Relaxed structures: Sb4Se3Te3

In a sheet of Sb4Se3Te3, one Te atom in 6 (site 3 of 3) was replaced by P, S or Cl. All runs used one cell of 20 atoms, in which the atoms and the in-plane lattice relaxed.

P substituting for Te (site 3 of 3) in a sheet of Sb4Se3Te3, 1 in 6, spin-polarized, relaxed in r2SCAN (VASP):
20
Lattice="4.0962 7.0926 0 -8.1924 0 0 0 0 20.1674" pbc="T T F"
Te -4.129 2.343 6.444
Te 0.033 2.343 6.444
Te -2.048 5.947 6.445
P 2.048 5.913 6.773
Sb -4.211 4.788 8.132
Sb 0.114 4.788 8.132
Sb -2.048 1.062 8.159
Sb -6.144 1.19 8.278
Se -4.099 0.007 10.089
Se 0.003 0.007 10.089
Se -6.144 3.53 10.087
Se -2.048 3.527 10.219
Sb -4.066 2.346 11.866
Sb -0.03 2.346 11.866
Sb -2.048 5.945 11.972
Sb 2.048 5.951 12.039
Se -6.144 1.151 13.445
Se -2.048 1.172 13.454
Te -4.083 4.739 13.744
Te -0.013 4.739 13.744

P substituting for Te (site 3 of 3) in a sheet of Sb4Se3Te3, 1 in 6, spin-polarized, relaxed in PBEsol (VASP):
20
Lattice="4.0578 7.026 0 -8.1156 0 0 0 0 20.1674" pbc="T T F"
Te -4.099 2.325 6.479
Te 0.041 2.325 6.479
Te -2.029 5.895 6.49
P 2.029 5.847 6.79
Sb -2.029 1.055 8.164
Sb -4.164 4.742 8.185
Sb 0.106 4.742 8.185
Sb -6.087 1.179 8.315
Se 2.029 3.517 10.104
Se 0.008 7.022 10.091
Se 4.05 7.022 10.091
Se -2.029 3.507 10.159
Sb -4.037 2.328 11.877
Sb -0.021 2.328 11.877
Sb -2.029 5.863 11.88
Sb 2.029 5.89 11.992
Se -6.087 1.148 13.408
Se -2.029 1.172 13.447
Te -4.03 4.69 13.705
Te -0.028 4.69 13.705

P substituting for Te (site 3 of 3) in a sheet of Sb4Se3Te3, 1 in 6, spin-polarized, relaxed in LDA (CP2K):
20
Lattice="4.0463 7.0047 0 -8.0926 0 0 0 0 20.1674" pbc="T T F"
Te -4.085 2.319 6.495
Te 0.039 2.319 6.495
Te -2.023 5.874 6.505
P 2.023 5.83 6.814
Sb -2.023 1.054 8.174
Sb -4.15 4.726 8.197
Sb 0.103 4.726 8.197
Sb -6.069 1.177 8.325
Se 2.023 3.504 10.104
Se 0.005 7.002 10.091
Se 4.042 7.002 10.091
Se -2.023 3.497 10.16
Sb -4.026 2.319 11.867
Sb -0.02 2.319 11.867
Sb -2.023 5.846 11.867
Sb 2.023 5.875 11.98
Se -6.069 1.144 13.393
Se -2.023 1.168 13.43
Te -4.02 4.677 13.686
Te -0.026 4.677 13.686

S substituting for Te (site 3 of 3) in a sheet of Sb4Se3Te3, 1 in 6, relaxed in r2SCAN (VASP):
20
Lattice="4.1297 7.1691 0 -8.2594 0 0 0 0 20.1674" pbc="T T F"
Te -2.065 5.985 6.447
Te -4.135 2.41 6.474
Te 0.005 2.41 6.474
S 2.065 5.914 6.913
Sb -6.195 1.201 8.172
Sb -4.225 4.811 8.204
Sb 0.096 4.811 8.204
Sb -2.065 1.207 8.352
Se -4.113 0.021 10.084
Se -0.016 0.021 10.084
Se -2.065 3.509 10.054
Se -6.195 3.582 10.078
Sb -4.106 2.344 11.858
Sb -0.024 2.344 11.858
Sb 2.065 6.005 11.941
Sb -2.065 6.029 12.021
Se -6.195 1.164 13.413
Se -2.065 1.189 13.397
Te -4.125 4.783 13.697
Te -0.005 4.783 13.697

S substituting for Te (site 3 of 3) in a sheet of Sb4Se3Te3, 1 in 6, relaxed in PBEsol (VASP):
20
Lattice="4.0833 7.0652 0 -8.1667 0 0 0 0 20.1674" pbc="T T F"
Te -4.089 2.358 6.483
Te 0.005 2.358 6.483
Te -2.042 5.884 6.484
S 2.042 5.875 6.93
Sb -6.125 1.178 8.227
Sb -2.042 1.127 8.275
Sb -4.136 4.733 8.271
Sb 0.052 4.733 8.271
Se -4.081 0.002 10.074
Se -0.002 0.002 10.074
Se -2.042 3.523 10.054
Se 2.042 3.532 10.093
Sb -4.075 2.33 11.871
Sb -0.008 2.33 11.871
Sb -2.042 5.918 11.906
Sb 2.042 5.921 11.914
Se -6.125 1.171 13.395
Se -2.042 1.183 13.405
Te -4.074 4.714 13.669
Te -0.009 4.714 13.669

S substituting for Te (site 3 of 3) in a sheet of Sb4Se3Te3, 1 in 6, relaxed in LDA (CP2K):
20
Lattice="4.0686 7.0378 0 -8.1373 0 0 0 0 20.1674" pbc="T T F"
Te -4.075 2.347 6.499
Te 0.007 2.347 6.499
Te -2.034 5.864 6.501
S 2.034 5.853 6.93
Sb -6.103 1.174 8.242
Sb -2.034 1.122 8.282
Sb -4.12 4.714 8.282
Sb 0.051 4.714 8.282
Se -4.067 0.001 10.074
Se -0.001 0.001 10.074
Se -2.034 3.512 10.057
Se 2.034 3.519 10.094
Sb -4.061 2.32 11.864
Sb -0.008 2.32 11.864
Sb -2.034 5.895 11.893
Sb 2.034 5.9 11.902
Se -6.103 1.165 13.383
Se -2.034 1.178 13.393
Te -4.06 4.697 13.653
Te -0.009 4.697 13.653

Cl substituting for Te (site 3 of 3) in a sheet of Sb4Se3Te3, 1 in 6, relaxed in r2SCAN (VASP) (doubtful):
20
Lattice="4.1323 7.3512 0 -8.2647 0 0 0 0 20.1674" pbc="T T F"
Te -4.112 2.524 6.546
Te -0.02 2.524 6.546
Te -2.066 6.172 6.56
Cl 2.066 5.899 6.714
Sb -2.066 1.333 8.217
Sb -6.198 1.264 8.315
Sb -4.094 4.912 8.32
Sb -0.038 4.912 8.32
Se -2.066 3.693 9.887
Se -4.158 0.054 10.093
Se 0.026 0.054 10.093
Se -6.199 3.644 10.129
Sb -4.181 2.35 11.935
Sb 0.048 2.35 11.935
Sb -2.066 6.12 11.866
Sb 2.066 6.145 11.938
Se -2.066 1.145 13.377
Se -6.198 1.212 13.371
Te -4.137 4.927 13.63
Te 0.004 4.927 13.63

Cl substituting for Te (site 3 of 3) in a sheet of Sb4Se3Te3, 1 in 6, relaxed in PBEsol (VASP):
20
Lattice="4.1033 7.2105 0 -8.2067 0 0 0 0 20.1674" pbc="T T F"
Te -4.085 2.451 6.552
Te -0.018 2.451 6.552
Te -2.052 6.003 6.566
Cl 2.052 6.028 6.78
Sb -6.155 1.225 8.284
Sb -2.052 1.257 8.292
Sb -4.08 4.804 8.341
Sb -0.023 4.804 8.341
Se -2.052 3.605 9.937
Se -4.113 0.019 10.073
Se 0.01 0.019 10.073
Se -6.155 3.56 10.125
Sb -4.116 2.343 11.913
Sb 0.013 2.343 11.913
Sb -2.052 6.043 11.883
Sb 2.052 6.034 11.856
Se -2.052 1.105 13.37
Se -6.155 1.174 13.365
Te -4.117 4.813 13.603
Te 0.014 4.813 13.603

Cl substituting for Te (site 3 of 3) in a sheet of Sb4Se3Te3, 1 in 6, relaxed in LDA (CP2K):
20
Lattice="4.0852 7.1777 0 -8.1704 0 0 0 0 20.1674" pbc="T T F"
Te -4.07 2.438 6.56
Te -0.016 2.438 6.56
Te -2.043 5.983 6.576
Cl 2.043 5.962 6.768
Sb -6.128 1.22 8.292
Sb -2.043 1.246 8.284
Sb -4.061 4.784 8.35
Sb -0.024 4.784 8.35
Se -2.043 3.584 9.936
Se -4.093 0.02 10.075
Se 0.008 0.02 10.075
Se -6.128 3.553 10.124
Sb 2.043 6.009 11.848
Sb -4.1 2.334 11.916
Sb 0.014 2.334 11.916
Sb -2.043 6.014 11.87
Se -2.043 1.105 13.366
Se -6.128 1.17 13.36
Te -4.099 4.802 13.598
Te 0.014 4.802 13.598
